Relaxed structures: CdSiAs2

In CdSiAs2, a fraction x of the Si atoms was replaced by Sn. Every composition used one cell of 8 atoms with 2 of these sites, and the atoms and the lattice relaxed.

CdSiAs2 (I-42d), relaxed in SOGGA (VASP):
{"group": "I-42d", "cell": {"a": 5.865, "c": 10.922}, "sites": [["As", "8d", 0.2128, 0.75, 0.625], ["Cd", "4a", 0, 0, 0], ["Si", "4b", 0, 0, 0.5]]}

Cd2SnSiAs4 (I-4), relaxed in SOGGA (VASP):
{"group": "I-4", "cell": {"a": 5.97, "c": 11.457}, "sites": [["As", "8g", 0.2306, 0.2308, 0.3833], ["Cd", "2a", 0, 0, 0], ["Cd", "2c", 0, 0.5, 0.25], ["Si", "2b", 0, 0, 0.5], ["Sn", "2d", 0, 0.5, 0.75]]}

Cd2SnSiAs4 (I-4), relaxed in LDA (Quantum ESPRESSO):
{"group": "I-4", "cell": {"a": 5.918, "c": 11.413}, "sites": [["As", "8g", 0.2308, 0.2323, 0.3832], ["Cd", "2a", 0, 0, 0], ["Cd", "2c", 0, 0.5, 0.25], ["Si", "2b", 0, 0, 0.5], ["Sn", "2d", 0, 0.5, 0.75]]}
